Crystal record: Co3Rh3Pt2 (Pmm2)

Co3Rh3Pt2 was built from Co3Pt (Pmmn) by making a 1 + 1 superlattice of Co and Fe (100) planes ({0001} on the underlying hexagonal axes), then replacing Fe by Rh.

Method
The geometry is from PBEsol (VASP, 450 eV cutoff) under symmetry constraints. Single-point runs followed with r2SCAN (GPAW). Values from the machine-learned potential MACE-MPA-0 follow a separate relaxation.

Computing times, on virtual CPUs of a shared Intel Xeon server
Method | k-points | One run
PBEsol (VASP) | 9×8×7 | not given
r2SCAN (GPAW) | 9×8×7 | 14 min on 8 CPUs
MACE-MPA-0 | n/a | under 1 s on 1 CPU
PBEsol+DMFT (w2dynamics) | 8×8×6 | not given
One run is the wall time to compute the 8-atom cell from scratch, at fixed geometry with those k-points, plus any analysis of its bands, orbitals and charges, which differs between methods. DMFT's k-points and times are for primitive cells, which can have fewer atoms, and one run covers its bands and all the iterations of its loop.

The density of states is a broadened average over interpolated bands, and can be 20% or more from the value at the Fermi level itself. The spins were started parallel, and another order may lie lower.

Structure
{"space_group": "Pmm2 (No. 25)", "abc_angstrom": [4.252, 5.315, 4.606], "angles": [90, 90, 90], "sites": [["Rh", "1d", 0.5, 0.5, 0.1752], ["Co", "1a", 0, 0, 0.8271], ["Rh", "2h", 0.5, 0.2458, 0.6642], ["Co", "2g", 0, 0.2448, 0.3359], ["Pt", "1c", 0.5, 0, 0.1647], ["Pt", "1b", 0, 0.5, 0.8329]]}

Properties
Formation energy (eV/atom): PBEsol gives 0.009, MACE-MPA-0 gives −0.001
Spin moment per atom (μB): PBEsol gives 1.03, r2SCAN gives 1.20
Volume per atom (Å³): PBEsol gives 13.01, MACE-MPA-0 gives 13.60
Bulk modulus (GPa): MACE-MPA-0 gives 232
Density of states at E_F (states/eV per atom): PBEsol gives 1.19, r2SCAN gives 0.71

It has no band gap in PBEsol, and the states at the Fermi level are mainly Co d and Rh d. Dynamical mean-field theory (PBEsol+DMFT in w2dynamics; U = 7.3 eV and J = 0.88 eV on Co d; U = 4.5 eV and J = 0.67 eV on Rh d) describes the paramagnet at 600 K. Such results depend on U and J. The paramagnet is a metal whose quasiparticles are damped, so its mass enhancement is rough. It has a mass enhancement of 2.3 and unscreened d moments of up to 1.3 μB.

Stability
At 0 K, MACE-MPA-0 finds no imaginary vibration in a supercell of 64 atoms.